Relaxed structures: Mg2YAs2

Films of Mg2YAs2 were cut with (0001), (11-20) or (10-11) faces. Each has the bulk's composition, and bare surfaces. Indices refer to the conventional cell of the ordered crystal (P-3m1). The in-plane lattice was held at the bulk's, and all atoms relaxed.

Mg2YAs2 (P-3m1), relaxed in r2SCAN:
{"group": "P-3m1", "cell": {"a": 4.307, "c": 6.918}, "sites": [["As", "2d", "1/3", "2/3", 0.7533], ["Mg", "2d", "1/3", "2/3", 0.3602], ["Y", "1a", 0, 0, 0]]}

The (0001) surface of Mg2YAs2 (P-3m1), 13.7 Å film, relaxed in r2SCAN:
10
Lattice="4.3075 0 0 -2.1537 3.7304 0 0 0 24.7479" pbc="T T F"
Mg 0 2.487 6.511
As 2.154 1.243 7.147
Y 0 0 8.923
As 0 2.487 10.622
Mg 2.154 1.243 11.405
Mg 0 2.487 13.343
As 2.154 1.243 14.126
Y 0 0 15.824
As 0 2.487 17.601
Mg 2.154 1.243 18.236

The (0001) surface of Mg2YAs2 (P-3m1), 13.7 Å film, relaxed in PBEsol:
10
Lattice="4.294 0 0 -2.147 3.7187 0 0 0 24.7479" pbc="T T F"
Mg 0 2.479 6.577
As 2.147 1.24 7.24
Y 0 0 8.965
As 0 2.479 10.613
Mg 2.147 1.24 11.413
Mg 0 2.479 13.335
As 2.147 1.24 14.135
Y 0 0 15.783
As 0 2.479 17.508
Mg 2.147 1.24 18.171

The (11-20) surface of Mg2YAs2 (P-3m1), 10.7 Å film, relaxed in r2SCAN:
25
Lattice="6.9185 0 0 0 7.4607 0 0 0 21.5924" pbc="T T F"
Mg 4.414 1.209 6.371
As 1.705 1.345 6.408
As 5.213 6.116 6.408
Mg 2.505 6.252 6.371
Y 0 3.73 6.695
Y 0 0 8.483
Mg 2.528 2.441 8.594
As 5.235 2.485 8.642
As 1.683 4.975 8.642
Mg 4.39 5.02 8.594
As 1.69 1.232 10.796
Mg 4.436 1.253 10.796
Y 0 3.73 10.796
Mg 2.483 6.208 10.796
As 5.229 6.228 10.796
Mg 2.528 2.441 12.998
As 5.235 2.485 12.951
As 1.683 4.975 12.951
Mg 4.39 5.02 12.998
Y 0 0 13.109
Y 0 3.73 14.897
Mg 4.414 1.209 15.221
As 1.705 1.345 15.184
As 5.213 6.116 15.184
Mg 2.505 6.252 15.221

The (11-20) surface of Mg2YAs2 (P-3m1), 10.7 Å film, relaxed in PBEsol:
25
Lattice="6.8326 0 0 0 7.4375 0 0 0 21.5924" pbc="T T F"
Mg 4.37 1.184 6.424
As 1.65 1.354 6.397
As 5.183 6.083 6.397
Mg 2.463 6.253 6.424
Y 0 3.719 6.751
Y 0 0 8.543
Mg 2.475 2.435 8.604
Mg 4.358 5.002 8.604
As 5.181 2.47 8.653
As 1.652 4.968 8.653
As 1.635 1.228 10.796
Mg 4.376 1.244 10.796
Y 0 3.719 10.796
Mg 2.456 6.194 10.796
As 5.198 6.209 10.796
As 5.181 2.47 12.939
As 1.652 4.968 12.939
Y 0 0 13.049
Mg 2.475 2.435 12.989
Mg 4.358 5.002 12.989
Y 0 3.719 14.842
Mg 4.37 1.184 15.169
As 1.65 1.354 15.195
As 5.183 6.083 15.195
Mg 2.463 6.253 15.169

The (10-11) surface of Mg2YAs2 (P-3m1), 13.1 Å film, relaxed in r2SCAN:
20
Lattice="8.1497 0.0155 0 -1.1462 4.1522 0 0 0 24.8108" pbc="T T F"
Mg 0.825 2.462 6.673
As 0.126 0.035 7.117
As 3.203 3.119 7.581
Y 5.669 1.565 7.747
Mg 2.562 0.707 8.482
Mg 6.795 4.11 9.738
As 6.122 1.69 10.523
Y 3.514 3.204 10.717
As 2.072 0.572 11.062
Mg 0.288 2.314 11.762
Mg 5.632 1.555 13.049
As 3.847 3.296 13.749
Y 2.405 0.664 14.094
As -0.203 2.178 14.288
Mg 6.128 3.926 15.073
Mg 3.357 3.161 16.329
Y 0.251 2.304 17.064
As 2.716 0.75 17.23
As 5.793 3.834 17.694
Mg 5.095 1.406 18.137

The (10-11) surface of Mg2YAs2 (P-3m1), 13.1 Å film, relaxed in PBEsol:
20
Lattice="8.0699 0.0004 0 -1.1426 4.1392 0 0 0 24.8108" pbc="T T F"
Mg 0.841 2.46 6.697
As 0.119 0.033 7.125
As 3.219 3.116 7.622
Y 5.651 1.56 7.761
Mg 2.554 0.705 8.501
Mg 6.728 4.085 9.748
As 6.039 1.667 10.521
Y 3.465 3.184 10.754
As 2.079 0.574 11.075
Mg 0.284 2.306 11.763
Mg 5.57 1.538 13.048
As 3.776 3.27 13.736
Y 2.39 0.66 14.056
As -0.184 2.176 14.29
Mg 6.054 3.898 15.063
Mg 3.3 3.138 16.309
Y 0.203 2.283 17.05
As 2.635 0.727 17.189
As 5.735 3.811 17.686
Mg 5.013 1.384 18.114
